Relaxed structures: Ta2NbAsP2

A uniaxial stress strained Ta2NbAsP2 along [001]. Positive strain is tensile. Indices refer to the conventional cell of the ordered crystal (Amm2). On the hexagonal axes of the simpler crystal in which P and As aren't told apart, [001] is of the type <11-20>. The atoms and the rest of the lattice relaxed, so that the only stress is the imposed one.

Ta2NbAsP2 (Amm2), relaxed in LDA (GPAW):
{"group": "Amm2", "cell": {"a": 3.336, "b": 9.905, "c": 5.715}, "sites": [["As", "2b", 0.5, 0, 0], ["Nb", "2a", 0, 0, 0.6564], ["P", "4e", 0.5, 0.1668, 0.4998], ["Ta", "4d", 0, 0.1721, 0.172]]}

Ta2NbAsP2 (Amm2), relaxed in TM (VASP):
{"group": "Amm2", "cell": {"a": 3.371, "b": 9.962, "c": 5.748}, "sites": [["As", "2b", 0.5, 0, 0.0004], ["Nb", "2a", 0, 0, 0.6563], ["P", "4e", 0.5, 0.167, 0.4997], ["Ta", "4d", 0, 0.1721, 0.172]]}

Ta2NbAsP2 (Amm2), relaxed in HSE06 (our DFT code):
{"group": "Amm2", "cell": {"a": 3.349, "b": 10.021, "c": 5.783}, "sites": [["As", "2b", 0.5, 0, 0.9999], ["Nb", "2a", 0, 0, 0.6564], ["P", "4e", 0.5, 0.1667, 0.4999], ["Ta", "4d", 0, 0.172, 0.172]]}

Ta2NbAsP2 (Amm2), relaxed in rev-vdW-DF2 (CP2K):
{"group": "Amm2", "cell": {"a": 3.381, "b": 10.073, "c": 5.808}, "sites": [["As", "2b", 0.5, 0, 0.0014], ["Nb", "2a", 0, 0, 0.6554], ["P", "4e", 0.5, 0.1675, 0.4992], ["Ta", "4d", 0, 0.1727, 0.1724]]}

Ta2NbAsP2 (Amm2), -1% uniaxial strain along [001], relaxed in r2SCAN (our DFT code):
{"group": "Amm2", "cell": {"a": 3.365, "b": 10.105, "c": 5.755}, "sites": [["As", "2b", 0.5, 0, 0.0016], ["Nb", "2a", 0, 0, 0.6557], ["P", "4e", 0.5, 0.1672, 0.5001], ["Ta", "4d", 0, 0.1722, 0.1713]]}

Ta2NbAsP2 (Amm2), -1% uniaxial strain along [001], relaxed in PBEsol (our DFT code):
{"group": "Amm2", "cell": {"a": 3.367, "b": 9.986, "c": 5.691}, "sites": [["As", "2b", 0.5, 0, 0.001], ["Nb", "2a", 0, 0, 0.6557], ["P", "4e", 0.5, 0.1668, 0.5004], ["Ta", "4d", 0, 0.1721, 0.1712]]}

Ta2NbAsP2 (Amm2), -1% uniaxial strain along [001], relaxed in LDA (GPAW):
{"group": "Amm2", "cell": {"a": 3.346, "b": 9.928, "c": 5.659}, "sites": [["As", "2b", 0.5, 0, 0.0008], ["Nb", "2a", 0, 0, 0.6558], ["P", "4e", 0.5, 0.1667, 0.5005], ["Ta", "4d", 0, 0.1721, 0.1712]]}

Ta2NbAsP2 (Amm2), -1% uniaxial strain along [001], relaxed in TM (VASP):
{"group": "Amm2", "cell": {"a": 3.381, "b": 9.985, "c": 5.69}, "sites": [["As", "2b", 0.5, 0, 0.0012], ["Nb", "2a", 0, 0, 0.6558], ["P", "4e", 0.5, 0.1669, 0.5003], ["Ta", "4d", 0, 0.1721, 0.1712]]}

Ta2NbAsP2 (Amm2), -1% uniaxial strain along [001], relaxed in HSE06 (our DFT code):
{"group": "Amm2", "cell": {"a": 3.358, "b": 10.048, "c": 5.725}, "sites": [["As", "2b", 0.5, 0, 0.0006], ["Nb", "2a", 0, 0, 0.6559], ["P", "4e", 0.5, 0.1667, 0.5005], ["Ta", "4d", 0, 0.172, 0.1713]]}

Ta2NbAsP2 (Amm2), -1% uniaxial strain along [001], relaxed in rev-vdW-DF2 (CP2K):
{"group": "Amm2", "cell": {"a": 3.391, "b": 10.098, "c": 5.75}, "sites": [["As", "2b", 0.5, 0, 0.0022], ["Nb", "2a", 0, 0, 0.6549], ["P", "4e", 0.5, 0.1675, 0.4998], ["Ta", "4d", 0, 0.1726, 0.1716]]}

Ta2NbAsP2 (Amm2), -2% uniaxial strain along [001], relaxed in r2SCAN (our DFT code):
{"group": "Amm2", "cell": {"a": 3.374, "b": 10.133, "c": 5.697}, "sites": [["As", "2b", 0.5, 0, 0.0024], ["Nb", "2a", 0, 0, 0.6552], ["P", "4e", 0.5, 0.1671, 0.5007], ["Ta", "4d", 0, 0.1721, 0.1705]]}

Ta2NbAsP2 (Amm2), -2% uniaxial strain along [001], relaxed in PBEsol (our DFT code):
{"group": "Amm2", "cell": {"a": 3.377, "b": 10.011, "c": 5.634}, "sites": [["As", "2b", 0.5, 0, 0.0018], ["Nb", "2a", 0, 0, 0.6552], ["P", "4e", 0.5, 0.1668, 0.5011], ["Ta", "4d", 0, 0.1721, 0.1704]]}

Ta2NbAsP2 (Amm2), -2% uniaxial strain along [001], relaxed in LDA (GPAW):
{"group": "Amm2", "cell": {"a": 3.356, "b": 9.954, "c": 5.602}, "sites": [["As", "2b", 0.5, 0, 0.0017], ["Nb", "2a", 0, 0, 0.6553], ["P", "4e", 0.5, 0.1667, 0.5012], ["Ta", "4d", 0, 0.172, 0.1703]]}

Ta2NbAsP2 (Amm2), -2% uniaxial strain along [001], relaxed in TM (VASP):
{"group": "Amm2", "cell": {"a": 3.391, "b": 10.01, "c": 5.633}, "sites": [["As", "2b", 0.5, 0, 0.002], ["Nb", "2a", 0, 0, 0.6552], ["P", "4e", 0.5, 0.1669, 0.5011], ["Ta", "4d", 0, 0.1721, 0.1703]]}

Ta2NbAsP2 (Amm2), -2% uniaxial strain along [001], relaxed in HSE06 (our DFT code):
{"group": "Amm2", "cell": {"a": 3.367, "b": 10.072, "c": 5.667}, "sites": [["As", "2b", 0.5, 0, 0.0013], ["Nb", "2a", 0, 0, 0.6554], ["P", "4e", 0.5, 0.1666, 0.5011], ["Ta", "4d", 0, 0.172, 0.1705]]}

Ta2NbAsP2 (Amm2), -2% uniaxial strain along [001], relaxed in rev-vdW-DF2 (CP2K):
{"group": "Amm2", "cell": {"a": 3.401, "b": 10.124, "c": 5.692}, "sites": [["As", "2b", 0.5, 0, 0.0031], ["Nb", "2a", 0, 0, 0.6544], ["P", "4e", 0.5, 0.1674, 0.5005], ["Ta", "4d", 0, 0.1726, 0.1708]]}

Ta2NbAsP2 (Amm2), -3% uniaxial strain along [001], relaxed in r2SCAN (our DFT code):
{"group": "Amm2", "cell": {"a": 3.383, "b": 10.164, "c": 5.639}, "sites": [["As", "2b", 0.5, 0, 0.0032], ["Nb", "2a", 0, 0, 0.6546], ["P", "4e", 0.5, 0.1671, 0.5014], ["Ta", "4d", 0, 0.1721, 0.1697]]}

Ta2NbAsP2 (Amm2), -3% uniaxial strain along [001], relaxed in PBEsol (our DFT code):
{"group": "Amm2", "cell": {"a": 3.386, "b": 10.04, "c": 5.576}, "sites": [["As", "2b", 0.5, 0, 0.0027], ["Nb", "2a", 0, 0, 0.6546], ["P", "4e", 0.5, 0.1667, 0.5019], ["Ta", "4d", 0, 0.1721, 0.1695]]}

Ta2NbAsP2 (Amm2), -3% uniaxial strain along [001], relaxed in LDA (GPAW):
{"group": "Amm2", "cell": {"a": 3.365, "b": 9.983, "c": 5.545}, "sites": [["As", "2b", 0.5, 0, 0.0026], ["Nb", "2a", 0, 0, 0.6547], ["P", "4e", 0.5, 0.1666, 0.502], ["Ta", "4d", 0, 0.172, 0.1694]]}

Ta2NbAsP2 (Amm2), -3% uniaxial strain along [001], relaxed in TM (VASP):
{"group": "Amm2", "cell": {"a": 3.4, "b": 10.041, "c": 5.575}, "sites": [["As", "2b", 0.5, 0, 0.0029], ["Nb", "2a", 0, 0, 0.6546], ["P", "4e", 0.5, 0.1668, 0.5018], ["Ta", "4d", 0, 0.172, 0.1694]]}

Ta2NbAsP2 (Amm2), -3% uniaxial strain along [001], relaxed in HSE06 (our DFT code):
{"group": "Amm2", "cell": {"a": 3.376, "b": 10.095, "c": 5.609}, "sites": [["As", "2b", 0.5, 0, 0.0021], ["Nb", "2a", 0, 0, 0.6549], ["P", "4e", 0.5, 0.1666, 0.5018], ["Ta", "4d", 0, 0.1719, 0.1697]]}

Ta2NbAsP2 (Amm2), -3% uniaxial strain along [001], relaxed in rev-vdW-DF2 (CP2K):
{"group": "Amm2", "cell": {"a": 3.41, "b": 10.154, "c": 5.634}, "sites": [["As", "2b", 0.5, 0, 0.0039], ["Nb", "2a", 0, 0, 0.6538], ["P", "4e", 0.5, 0.1674, 0.5012], ["Ta", "4d", 0, 0.1725, 0.1699]]}

Ta2NbAsP2 (Amm2), -3% uniaxial strain along [001], other dimensions held, relaxed in r2SCAN (our DFT code):
{"group": "Amm2", "cell": {"a": 3.357, "b": 10.078, "c": 5.639}, "sites": [["As", "2b", 0.5, 0, 0.0026], ["Nb", "2a", 0, 0, 0.655], ["P", "4e", 0.5, 0.167, 0.5012], ["Ta", "4d", 0, 0.172, 0.1701]]}

Ta2NbAsP2 (Amm2), -3% uniaxial strain along [001], other dimensions held, relaxed in PBEsol (our DFT code):
{"group": "Amm2", "cell": {"a": 3.357, "b": 9.963, "c": 5.576}, "sites": [["As", "2b", 0.5, 0, 0.0022], ["Nb", "2a", 0, 0, 0.6549], ["P", "4e", 0.5, 0.1667, 0.5016], ["Ta", "4d", 0, 0.172, 0.1699]]}

Ta2NbAsP2 (Amm2), -3% uniaxial strain along [001], other dimensions held, relaxed in LDA (GPAW):
{"group": "Amm2", "cell": {"a": 3.335, "b": 9.905, "c": 5.545}, "sites": [["As", "2b", 0.5, 0, 0.002], ["Nb", "2a", 0, 0, 0.655], ["P", "4e", 0.5, 0.1666, 0.5017], ["Ta", "4d", 0, 0.172, 0.1698]]}

Ta2NbAsP2 (Amm2), -3% uniaxial strain along [001], other dimensions held, relaxed in TM (VASP):
{"group": "Amm2", "cell": {"a": 3.371, "b": 9.962, "c": 5.575}, "sites": [["As", "2b", 0.5, 0, 0.0023], ["Nb", "2a", 0, 0, 0.655], ["P", "4e", 0.5, 0.1667, 0.5015], ["Ta", "4d", 0, 0.172, 0.1698]]}

Ta2NbAsP2 (Amm2), -3% uniaxial strain along [001], other dimensions held, relaxed in HSE06 (our DFT code):
{"group": "Amm2", "cell": {"a": 3.349, "b": 10.021, "c": 5.609}, "sites": [["As", "2b", 0.5, 0, 0.0016], ["Nb", "2a", 0, 0, 0.6552], ["P", "4e", 0.5, 0.1665, 0.5015], ["Ta", "4d", 0, 0.1719, 0.17]]}

Ta2NbAsP2 (Amm2), -3% uniaxial strain along [001], other dimensions held, relaxed in rev-vdW-DF2 (CP2K):
{"group": "Amm2", "cell": {"a": 3.381, "b": 10.074, "c": 5.634}, "sites": [["As", "2b", 0.5, 0, 0.0034], ["Nb", "2a", 0, 0, 0.6542], ["P", "4e", 0.5, 0.1673, 0.5009], ["Ta", "4d", 0, 0.1725, 0.1703]]}
